Crystal record: Zr4SiGe3Te2Se2 (Fmm2)

Zr4SiGe3Te2Se2 was modelled from Zr2Si2TeSe (P4mm) by replacing 75% of the Si by Ge in an ordered pattern.

How was it computed?
We optimised the atoms and lattice with plane-wave r2SCAN in our DFT code, keeping the symmetry. For comparison we relaxed it with the hybrid HSE06 (our DFT code), PBEsol (our DFT code) and the machine-learned potential MACE-MPA-0.

Computing times, on virtual CPUs of a shared AMD EPYC server
Method | k-points | One run
r2SCAN (our DFT code) | 6×6×6 | 3 min on 1 CPU
PBEsol (our DFT code) | 6×6×6 | 88 s on 1 CPU
SCAN (VASP) | 6×6×6 | not given
HSE06 (our DFT code) | 6×6×6 | 1.9 min on 12 CPUs
MACE-MPA-0 | n/a | under 1 s on 1 CPU
One run is the wall time to compute the 12-atom cell from scratch, at fixed geometry with those k-points, plus any analysis of its bands, orbitals and charges, which differs between methods.

Where are the atoms?
The crystal is orthorhombic (Fmm2). Its primitive cell in fractional coordinates:
a, b, c = 5.227, 5.227, 10.062 Å; α, β, γ = 105.06°, 74.94°, 90.01°
Ge 0.6335 0.8665 0.233
Ge 0.1335 0.3665 0.233
Ge 0.1335 0.8665 0.2331
Si 0.6335 0.3665 0.233
Se 0.5528 0.9457 0.893
Se 0.0543 0.4472 0.893
Zr 0.9979 0.0021 0.9997
Zr 0.5024 0.4976 0.9997
Zr 0.7666 0.729 0.4625
Zr 0.271 0.2334 0.4625
Te 0.6973 0.3027 0.6074
Te 0.1953 0.8047 0.6074

What does the calculation predict?
Property | r2SCAN | HSE06 | PBEsol | MACE-MPA-0
Formation energy (eV/atom) | −1.027 | −1.041 | −0.997 | −0.924
Volume per atom (Å³) | 21.31 | 20.63 | 19.90 | 20.28
Bulk modulus (GPa) | n/a | n/a | 97 | 101
Shear modulus (GPa) | n/a | n/a | 65 | 74
Debye temperature from elasticity (K) | n/a | n/a | 366 | 393

It has no band gap in r2SCAN. It has none in HSE06 either.

What is known of its stability?
At 0 K, r2SCAN finds no imaginary vibration at the zone centre.